Monoclinic CaGe2AsP from first principles

This crystal was built from CaGe2P2 (R-3m) by replacing 50% of the P by As in an ordered pattern.

Our DFT code relaxed the cell in rVV10, with our DFT code's soft PAW datasets, plane waves to 420 eV, Gaussian smearing of 0.1 eV. A copy was also relaxed with r2SCAN+rVV10 (our DFT code).

Computing times, on virtual CPUs of a shared AMD EPYC server
Method | k-points | One run
rVV10 (our DFT code) | 8×5×4 | 72 s on 1 CPU
r2SCAN+rVV10 (our DFT code) | 8×5×4 | 53 s on 1 CPU
SCAN+rVV10 (VASP) | 8×5×4 | not given
HSE06 (our DFT code) | 8×5×4 | 56 s on 6 CPUs
One run is the wall time to compute the 10-atom cell from scratch, at fixed geometry with those k-points, plus any analysis of its bands, orbitals and charges, which differs between methods.

The formation energy's elemental references include orthorhombic P. The geometry comes from the rVV10 functional, which tends to make lattice constants too large, by up to about 3%.

data_CaGe2AsP
_symmetry_space_group_name_H-M 'P2/m'
_symmetry_Int_Tables_number 10
_cell_length_a 6.839
_cell_length_b 3.953
_cell_length_c 8.779
_cell_angle_alpha 90
_cell_angle_beta 104.92
_cell_angle_gamma 90
loop_
_atom_site_label
_atom_site_fract_x
_atom_site_fract_y
_atom_site_fract_z
As1 0.0934 0.5 0.7753
P1 0.4078 0 0.2213
Ca1 0 0 0
Ca2 0.5 0.5 0
Ge1 0.2213 0 0.6279
Ge2 0.2979 0.5 0.3665

At 0 K, rVV10 finds no imaginary vibration at the zone centre. Its rVV10 energy of mixing from CaGe2P2 and CaGe2As2 in the R-3m structure is +5 meV/atom.

Property | Method and value
Formation energy (eV/atom) | rVV10 gives −0.462, r2SCAN+rVV10 gives −0.489
Volume per atom (Å³) | rVV10 gives 22.93, r2SCAN+rVV10 gives 21.31
Bulk modulus (GPa) | rVV10 gives 46, r2SCAN+rVV10 gives 58
Shear modulus (GPa) | rVV10 gives 33, r2SCAN+rVV10 gives 47

It has no band gap in rVV10.